Relaxed structures: HfTa2VC3

In HfTa2VC3, every V atom was replaced by Si or Nb. Each began in the structure of HfTa2VC3, and the atoms and the lattice relaxed within its symmetry.

HfTa2SiC3 (R3m), unstable to distortion according to a learned potential, relaxed in PBEsol (VASP):
{"group": "R3m", "cell": {"a": 3.089, "c": 30.189}, "sites": [["C", "3a", 0, 0, 0.083], ["C", "3a", 0, 0, 0.5033], ["C", "3a", 0, 0, 0.9884], ["Hf", "3a", 0, 0, 0.2132], ["Si", "3a", 0, 0, 0.628], ["Ta", "3a", 0, 0, 0.375], ["Ta", "3a", 0, 0, 0.7941]]}

HfTa2NbC3 (R3m), relaxed in r2SCAN (VASP):
{"group": "R3m", "cell": {"a": 3.156, "c": 31.07}, "sites": [["C", "3a", 0, 0, 0.0841], ["C", "3a", 0, 0, 0.5001], ["C", "3a", 0, 0, 0.9972], ["Hf", "3a", 0, 0, 0.2096], ["Nb", "3a", 0, 0, 0.6264], ["Ta", "3a", 0, 0, 0.3746], ["Ta", "3a", 0, 0, 0.793]]}

HfTa2NbC3 (R3m), relaxed in PBEsol (VASP):
{"group": "R3m", "cell": {"a": 3.136, "c": 30.87}, "sites": [["C", "3a", 0, 0, 0.0027], ["C", "3a", 0, 0, 0.4997], ["C", "3a", 0, 0, 0.9161], ["Hf", "3a", 0, 0, 0.7904], ["Nb", "3a", 0, 0, 0.3735], ["Ta", "3a", 0, 0, 0.2069], ["Ta", "3a", 0, 0, 0.6255]]}
